Relaxed structures: CoNiCu2

In CoNiCu2, a fraction x of the Cu atoms was replaced by Pd. Every composition used one cell of 8 atoms with 4 of these sites, and the atoms and the lattice relaxed.

CoNiCu2 (Pmm2), spin-polarized, relaxed in PBE (VASP):
{"group": "Pmm2", "cell": {"a": 2.517, "b": 3.557, "c": 10.186}, "sites": [["Co", "1a", 0, 0, 0.0019], ["Co", "1d", 0.5, 0.5, 0.115], ["Cu", "1a", 0, 0, 0.2475], ["Cu", "1a", 0, 0, 0.5035], ["Cu", "1a", 0, 0, 0.7519], ["Cu", "1d", 0.5, 0.5, 0.3748], ["Ni", "1d", 0.5, 0.5, 0.6281], ["Ni", "1d", 0.5, 0.5, 0.8773]]}

CoNiCu2 (Pmm2), spin-polarized, relaxed in r2SCAN (VASP):
{"group": "Pmm2", "cell": {"a": 2.495, "b": 3.491, "c": 10.149}, "sites": [["Co", "1a", 0, 0, 0.9986], ["Co", "1d", 0.5, 0.5, 0.1175], ["Cu", "1a", 0, 0, 0.2495], ["Cu", "1a", 0, 0, 0.5038], ["Cu", "1a", 0, 0, 0.7499], ["Cu", "1d", 0.5, 0.5, 0.3765], ["Ni", "1d", 0.5, 0.5, 0.6277], ["Ni", "1d", 0.5, 0.5, 0.8765]]}

CoNiCuPd (Pmm2), spin-polarized, relaxed in r2SCAN (VASP):
{"group": "Pmm2", "cell": {"a": 2.652, "b": 3.441, "c": 10.583}, "sites": [["Co", "1a", 0, 0, 0.9988], ["Co", "1d", 0.5, 0.5, 0.109], ["Cu", "1a", 0, 0, 0.5027], ["Cu", "1d", 0.5, 0.5, 0.3848], ["Ni", "1d", 0.5, 0.5, 0.6221], ["Ni", "1d", 0.5, 0.5, 0.8842], ["Pd", "1a", 0, 0, 0.2477], ["Pd", "1a", 0, 0, 0.7508]]}

CoNiPd2 (Pmm2), spin-polarized, relaxed in PBE (VASP):
{"group": "Pmm2", "cell": {"a": 2.697, "b": 3.578, "c": 11.008}, "sites": [["Co", "1a", 0, 0, 0.9966], ["Co", "1d", 0.5, 0.5, 0.1031], ["Ni", "1d", 0.5, 0.5, 0.6378], ["Ni", "1d", 0.5, 0.5, 0.8867], ["Pd", "1a", 0, 0, 0.2281], ["Pd", "1a", 0, 0, 0.5138], ["Pd", "1a", 0, 0, 0.7627], ["Pd", "1d", 0.5, 0.5, 0.3712]]}

CoNiPd2 (Pmm2), spin-polarized, relaxed in r2SCAN (VASP) (doubtful: it relaxed to a cell whose proportions differ from the given one's by over 8%):
{"group": "Pmm2", "cell": {"a": 2.744, "b": 3.316, "c": 11.464}, "sites": [["Co", "1a", 0, 0, 0.9943], ["Co", "1d", 0.5, 0.5, 0.0984], ["Ni", "1d", 0.5, 0.5, 0.6404], ["Ni", "1d", 0.5, 0.5, 0.8884], ["Pd", "1a", 0, 0, 0.224], ["Pd", "1a", 0, 0, 0.5188], ["Pd", "1a", 0, 0, 0.764], ["Pd", "1d", 0.5, 0.5, 0.3717]]}
